Monoclinic Mg2Sn2Se3Te from first principles

Mg2Sn2Se3Te was derived from Mg2Pb2Se3Te (Cm; itself made from PbSe by substitution) by replacing Pb by Sn.

How was it computed?
The geometry is from r2SCAN (our DFT code, 500 eV cutoff) under symmetry constraints. Single-point runs followed with the hybrid HSE06 (our DFT code). Values from PBEsol (our DFT code) follow a separate relaxation.

Computing times, on virtual CPUs of a shared AMD EPYC server
Method | k-points | One run
r2SCAN (our DFT code) | 7×7×4 | 1.8 min on 1 CPU
PBEsol (our DFT code) | 7×7×4 | 82 s on 1 CPU
MS0 (VASP) | 7×7×4 | not given
r2SCAN+SOC (our DFT code) | 7×7×4 | 2 min on 2 CPUs
B1WC (VASP) | 4×4×2 | not given
HSE06 (our DFT code) | 4×4×2 | 82 s on 1 CPU
One run is the wall time to compute the 8-atom cell from scratch, at fixed geometry with those k-points, plus any analysis of its bands, orbitals and charges, which differs between methods.

Spin-orbit coupling is left out of the properties listed below, though the crystal holds Te.

Where are the atoms?
The crystal is monoclinic (Cm). Its primitive cell in fractional coordinates:
a, b, c = 7.166, 7.166, 7.39 Å; α, β, γ = 99.42°, 99.42°, 33.55°
Mg 0.2502 0.2502 0.7621
Mg 0.4976 0.4976 0.5455
Se 0.3713 0.3713 0.0939
Se 0.6358 0.6358 0.8509
Se 0.8754 0.8754 0.6147
Te 0.1157 0.1157 0.3943
Sn 0.0001 0.0001 0.9934
Sn 0.7539 0.7539 0.2451

What does the calculation predict?
Property | Method and value
Band gap (eV) | r2SCAN gives 0.60, HSE06 gives 0.74, PBEsol gives 0.29
Formation energy (eV/atom) | r2SCAN gives −0.789, PBEsol gives −0.724
Volume per atom (Å³) | r2SCAN gives 25.83, PBEsol gives 24.81
Bulk modulus (GPa) | PBEsol gives 52
Harmonic-mean electron mass (m_e) | r2SCAN gives 0.277
Harmonic-mean hole mass (m_e) | r2SCAN gives 0.24

In r2SCAN the gap is indirect; the valence edge is mainly Se p and Sn s; the conduction edge is mainly Sn p and Mg s. Local-orbital vdW-DF2 in the program SIESTA has no result, as its relaxation didn't settle in 14 steps.

What is known of its stability?
At 0 K, r2SCAN finds no imaginary vibration at the zone centre.